Relaxed structures: Si2Te2I

In Si2Te2I, one Si atom in 12 (next to 1 Si and 3 Te) was replaced by P or Ge. All runs used one cell of 30 atoms, in which the atoms and the lattice relaxed.

Si2Te2I (P-1), relaxed in rVV10 (our DFT code):
{"group": "P-1", "cell": {"a": 6.954, "b": 7.463, "c": 7.84, "alpha": 100.17, "beta": 92.5, "gamma": 116.07}, "sites": [["I", "2i", 0.4428, 0.7198, 0.3494], ["Si", "2i", 0.0283, 0.2259, 0.0487], ["Si", "2i", 0.3456, 0.522, 0.0366], ["Te", "2i", 0.1021, 0.0221, 0.2504], ["Te", "2i", 0.2572, 0.6915, 0.8116]]}

P substituting for Si (next to 1 Si and 3 Te) in Si2Te2I (P-1), 1 in 12, spin-polarized, relaxed in rVV10 (our DFT code):
30
Lattice="3.6651 -5.1293 -8.1655 -6.5029 1.6655 -7.1472 4.1117 8.249 -7.2199" pbc="T T T"
Te 1.893 4.502 -20.812
Te 0.198 3.586 -16.868
Si 0.138 -0.263 -15.492
Si 1.385 1.757 -15.525
Si -1.841 8.519 -14.986
Si -2.164 -0.098 -14.821
Si 0.297 4.571 -14.505
Si 1.515 6.593 -14.538
Te 1.323 -1.866 -13.909
Te 5.064 5.045 -13.372
Te -1.948 4.831 -13.305
Te 1.525 2.763 -13.175
I 4.843 0.599 -12.77
I -2.024 0.63 -12.415
I 1.402 7.348 -12.135
I -0.23 -2.62 -10.285
I 3.365 4.091 -10.126
I -3.5 4.192 -9.748
Te -0.224 2.043 -9.345
Te 3.196 -0.102 -9.223
Te -3.715 -0.061 -8.951
Te -0.025 6.659 -8.561
Si 0.952 0.199 -8.017
Si -0.282 -1.809 -7.897
P 2.983 -3.661 -7.742
Si 3.428 4.837 -7.711
Si -0.112 3.009 -6.973
Si 1.143 5.011 -7.018
Te 1.063 1.158 -5.644
Te -0.541 0.316 -2.121

Ge substituting for Si (next to 1 Si and 3 Te) in Si2Te2I (P-1), 1 in 12, relaxed in rVV10 (our DFT code):
30
Lattice="3.4993 -4.8784 -7.9437 -6.7071 1.9054 -7.3678 3.9937 8.5512 -7.4165" pbc="T T T"
Te 1.443 5.135 -20.842
Te -0.071 4.082 -17.04
Si 1.099 2.313 -15.611
Si -0.16 0.323 -15.549
Si -2.17 9.003 -15.243
Si -2.451 0.548 -14.911
Si 1.226 7.138 -14.774
Si -0.02 5.133 -14.704
Te 0.939 -1.294 -13.925
Te 4.622 5.417 -13.711
Te -2.292 5.405 -13.556
Te 1.133 3.352 -13.273
I 4.464 1.127 -12.707
I -2.507 1.203 -12.485
I 1.219 7.856 -12.357
I -0.419 -2.289 -10.382
I 3.27 4.375 -10.226
I -3.706 4.467 -10.014
Te -0.362 2.227 -9.45
Te 3.062 0.184 -9.166
Te -3.911 0.145 -9.005
Te -0.129 6.899 -8.805
Si -0.463 -1.573 -7.963
Si 0.779 0.439 -8.014
Si 3.284 5.101 -7.811
Ge 2.978 -3.425 -7.483
Si 0.983 5.287 -7.178
Si -0.286 3.295 -7.125
Te 0.845 1.504 -5.687
Te -0.609 0.295 -1.923

Ge substituting for Si (next to 1 Si and 3 Te) in Si2Te2I (P-1), 1 in 12, relaxed in r2SCAN+D3(BJ) (VASP):
30
Lattice="3.1675 -4.6236 -7.6855 -6.8646 2.1933 -7.7158 3.695 8.9285 -7.6463" pbc="T T T"
Te 0.526 6.174 -21.16
Te -0.478 4.597 -17.259
Si -0.679 0.927 -15.67
Si 0.553 2.909 -15.699
Si -2.647 9.648 -15.711
Si -2.961 1.098 -15.092
Si 0.694 7.764 -15.066
Si -0.522 5.766 -15.026
Te 0.349 -0.651 -14.023
Te -2.807 6.105 -14.015
Te 4.017 6.106 -13.958
Te 0.496 4.069 -13.464
I -3.084 1.743 -12.716
I 3.796 1.678 -12.694
I 0.61 8.491 -12.705
I -0.605 -1.978 -10.346
I 3.052 4.739 -10.318
I -3.819 4.83 -10.346
Te -0.516 2.422 -9.569
Te -4.071 0.348 -9.099
Te 2.792 0.421 -9.019
Te -0.335 7.173 -9.024
Si -0.71 -1.277 -7.976
Si 0.498 0.73 -7.999
Si 2.995 5.462 -7.955
Ge 2.673 -3.149 -7.365
Si 0.707 5.598 -7.376
Si -0.534 3.614 -7.35
Te 0.467 1.918 -5.778
Te -0.488 0.197 -1.938
